Relaxed structures: HfZrS2Se2

In HfZrS2Se2, one S atom in 8 (next to 3 Zr) was replaced by N, Cl or As. All runs used one cell of 24 atoms, in which the atoms and the lattice relaxed.

N substituting for S (next to 3 Zr) in HfZrS2Se2 (P3m1), 1 in 8, spin-polarized, relaxed in PBE+D3(BJ) (GPAW) (doubtful):
{"group": "P3m1", "cell": {"a": 7.267, "c": 11.857}, "sites": [["Hf", "1b", "1/3", "2/3", 0.0044], ["Hf", "3d", 0.3335, 0.1668, 0.0072], ["N", "1a", 0, 0, 0.5745], ["S", "1a", 0, 0, 0.127], ["S", "3d", 0.0008, 0.5004, 0.6309], ["S", "3d", 0.0014, 0.5007, 0.1256], ["Se", "1c", "2/3", "1/3", 0.374], ["Se", "1c", "2/3", "1/3", 0.868], ["Se", "3d", 0.1656, 0.3312, 0.8665], ["Se", "3d", 0.1695, 0.339, 0.3665], ["Zr", "1b", "1/3", "2/3", 0.5116], ["Zr", "3d", 0.3092, 0.1546, 0.5167]]}

Cl substituting for S (next to 3 Zr) in HfZrS2Se2 (P3m1), 1 in 8, relaxed in PBE+D3(BJ) (GPAW):
{"group": "P3m1", "cell": {"a": 7.32, "c": 11.897}, "sites": [["Cl", "1a", 0, 0, 0.6326], ["Hf", "1b", "1/3", "2/3", 0.0076], ["Hf", "3d", 0.3334, 0.1667, 0.007], ["S", "1a", 0, 0, 0.1254], ["S", "3d", 0.5001, 0.0001, 0.1259], ["S", "3d", 0.501, 0.002, 0.626], ["Se", "1c", "2/3", "1/3", 0.3625], ["Se", "1c", "2/3", "1/3", 0.8696], ["Se", "3d", 0.1653, 0.3307, 0.3675], ["Se", "3d", 0.1671, 0.3342, 0.8699], ["Zr", "1b", "1/3", "2/3", 0.5054], ["Zr", "3d", 0.3432, 0.1716, 0.5027]]}

As substituting for S (next to 3 Zr) in HfZrS2Se2 (P3m1), 1 in 8, spin-polarized, relaxed in PBE+D3(BJ) (GPAW):
{"group": "P3m1", "cell": {"a": 7.336, "c": 11.743}, "sites": [["As", "1a", 0, 0, 0.6441], ["Hf", "1b", "1/3", "2/3", 0.004], ["Hf", "3d", 0.3334, 0.1667, 0.0059], ["S", "1a", 0, 0, 0.1253], ["S", "3d", 0.0009, 0.5004, 0.6274], ["S", "3d", 0.0014, 0.5007, 0.1248], ["Se", "1c", "2/3", "1/3", 0.3642], ["Se", "1c", "2/3", "1/3", 0.8671], ["Se", "3d", 0.1657, 0.3313, 0.8661], ["Se", "3d", 0.1671, 0.3342, 0.3654], ["Zr", "1b", "1/3", "2/3", 0.5087], ["Zr", "3d", 0.3333, 0.1666, 0.506]]}
